Crystal record: PdS2F6 (P-1)

PdS2F6 was derived from PdS2Cl6 (P-1) by replacing Cl by F.

Method
VASP relaxed the cell in rev-vdW-DF2, with PBE PAW potentials (F, S, Pd), a 520 eV cutoff, Gaussian smearing of 0.02 eV. That geometry also served for the hybrid HSE06 (VASP) and r2SCAN+rVV10 (VASP).

Computing times, on virtual CPUs of a shared Intel Xeon server
Method | k-points | One run
rev-vdW-DF2 (VASP) | 7×5×4 | 2.6 min on 12 CPUs
r2SCAN+rVV10 (VASP) | 7×5×4 | 6.7 min on 2 CPUs
HSE06 (VASP) | 4×3×2 | 2.7 min on 12 CPUs
HSE06+BSE (VASP) | 7×5×4 | 16 min on 16 CPUs
One run is the wall time to compute the 9-atom cell from scratch, at fixed geometry with those k-points, plus any analysis of its bands, orbitals and charges, which differs between methods. The time of a method with +BSE in its name includes its semilocal bands and screening, but not the run whose gap it borrows.

The cell's proportions changed by 47% as it relaxed. The formation energy's elemental references include the S8 molecule.

Structure
The crystal is triclinic (P-1). Its primitive cell in POSCAR format:
PdS2F6
1.0
4.186 -0.0742 0.2104
-0.5961 4.5897 -0.0513
-0.6621 -1.4402 7.0432
S F Pd
2 6 1
Direct
0.3474 0.3042 0.2338
0.6526 0.6958 0.7662
0.1148 0.5583 0.2947
0.8852 0.4417 0.7053
0.2915 0.1752 0.4218
0.7085 0.8248 0.5782
0.355 0.053 0.8242
0.645 0.947 0.1758
0 0 0

Pd has 2 F at 2.01 and 2 S at 2.29 Å.

Properties
Band gap (eV): rev-vdW-DF2 gives 1.88, HSE06 gives 3.51, r2SCAN+rVV10 gives 2.17
Formation energy (eV/atom): rev-vdW-DF2 gives −1.345
Volume per atom (Å³): rev-vdW-DF2 gives 15.06

In rev-vdW-DF2 the gap is nearly direct; the valence edge is mainly Pd d. Excitons were added by the Bethe-Salpeter equation (HSE06+BSE, in VASP), on r2SCAN bands moved rigidly to the gap of HSE06. In tests, such excitons' binding energies lay 10 to 90% above those of published calculations. The ions are held still. In a polar crystal their screening weakens the real binding, at times severalfold if it is well under 1 eV. HSE06's gap is often 1 to 3 eV too narrow in a wide-gap crystal, and about 1 eV in a thin film, which puts the excitons too low by as much, and an index up to 15% too high. In HSE06+BSE, the lowest direct exciton's binding energy is 2.46 eV and the lowest bright exciton's energy is 2.40 eV. The binding energy counts from the smallest direct gap, and that exciton is dark or weak.